Computed properties of SrSnNCl (R3m)

This crystal was built from PbSnNCl (R3m; itself made from PbSnS2 by substitution) by replacing Pb by Sr.

Method
The geometry is from PBEsol (VASP, 520 eV cutoff) under symmetry constraints. Single-point runs followed with r2SCAN+D3(BJ) (VASP). Values from the machine-learned potential PET-MAD-S 1.6 follow a separate relaxation.

Computing times, on virtual CPUs of a shared server
Method | k-points | One run
PBEsol (VASP) | 12×12×12 | 4.5 min on 1 CPU
r2SCAN+D3(BJ) (VASP) | 12×12×12 | 7 min on 2 CPUs
PET-MAD-S 1.6 | n/a | under 1 s on 1 CPU
One run is the wall time to compute the 4-atom cell from scratch, at fixed geometry with those k-points, plus any analysis of its bands, orbitals and charges, which differs between methods.

Properties
Property | Method and value
Band gap (eV) | PBEsol gives 1.58, r2SCAN+D3(BJ) gives 1.93
Formation energy (eV/atom) | PBEsol gives −0.971, PET-MAD-S 1.6 gives −1.062
Volume per atom (Å³) | PBEsol gives 22.07, PET-MAD-S 1.6 gives 23.57
Bulk modulus (GPa) | PET-MAD-S 1.6 gives 24
Harmonic-mean electron mass (m_e) | PBEsol gives 0.311

In PBEsol the gap is nearly direct; the valence edge is mainly N p and Cl p; the conduction edge is mainly Sn p.

Stability
At 0 K, PET-MAD-S 1.6 finds no imaginary vibration in a supercell of 16 atoms.

Structure
The crystal is trigonal (R3m). Its primitive cell in fractional coordinates:
a, b, c = 3.644, 3.644, 7.959 Å; α, β, γ = 90°, 103.23°, 120°
N 0.4968 0.7484 0.2453
Cl 0.5341 0.267 0.8011
Sn 0.938 0.469 0.407
Sr 0.0311 0.0155 0.0466

Sr has 3 Cl at 2.82 and 3 N at 2.60 Å; Sn has 3 N at 2.44 Å.